Trigonal Ba2SrZr2SnO9 from first principles

Ba2SrZr2SnO9 was built from Ba2SrTi3O9 (P-3m1; itself made from BaTiO3 by substitution) by replacing Ti by Zr, then replacing 33.3% of the Zr by Sn in an ordered pattern.

Method
PBE: plane-wave DFT (VASP), gave the structure
PBE0@PBE: hybrid DFT (GPAW), at the PBE geometry
MACE-MPA-0: machine-learned potential, relaxed for itself

Computing times, on virtual CPUs of a shared server
Method | k-points | One run
PBE (VASP) | 5×5×4 | not given
PBE0@PBE (GPAW) | 3×3×2 | 5.3 min on 4 CPUs
MACE-MPA-0 | n/a | 1 s on 1 CPU
One run is the wall time to compute the 15-atom cell from scratch, at fixed geometry with those k-points, plus any analysis of its bands, orbitals and charges, which differs between methods.

Structure
The crystal is trigonal (P3m1). Its primitive cell in fractional coordinates:
a, b, c = 5.937, 5.937, 7.262 Å; α, β, γ = 90°, 90°, 120°
O 0.6687 0.8343 0.3286
O 0.4992 0.9984 0.0004
O 0.1657 0.8343 0.3286
O 0.3314 0.1657 0.6687
O 0.1657 0.3313 0.3286
O 0.8343 0.1657 0.6687
O 0.0016 0.5008 0.0004
O 0.8343 0.6686 0.6687
O 0.4992 0.5008 0.0004
Sn 0.3333 0.6667 0.1662
Zr 0 0 0.4994
Zr 0.6667 0.3333 0.8358
Sr 0 0 0.0049
Ba 0.6667 0.3333 0.331
Ba 0.3333 0.6667 0.6694

Properties
Property | Method and value
Band gap (eV) | PBE gives 3.88, PBE0@PBE gives 6.51
Formation energy (eV/atom) | PBE gives −2.934, MACE-MPA-0 gives −3.036
Volume per atom (Å³) | PBE gives 14.78, MACE-MPA-0 gives 14.91
Harmonic-mean electron mass (m_e) | PBE gives 0.825

In PBE the gap is indirect; the valence edge is mainly O p; the conduction edge is mainly Zr d. mBJ in the program VASP has no result, as it failed a test of convergence.

Stability
At 0 K, MACE-MPA-0 finds it unstable, with imaginary vibration at the zone centre (down to 81i cm⁻¹). Its PBE energy of mixing from Ba2SrZr3O9 and Ba2SrSn3O9 in the P-3m1 structure is −20 meV/atom.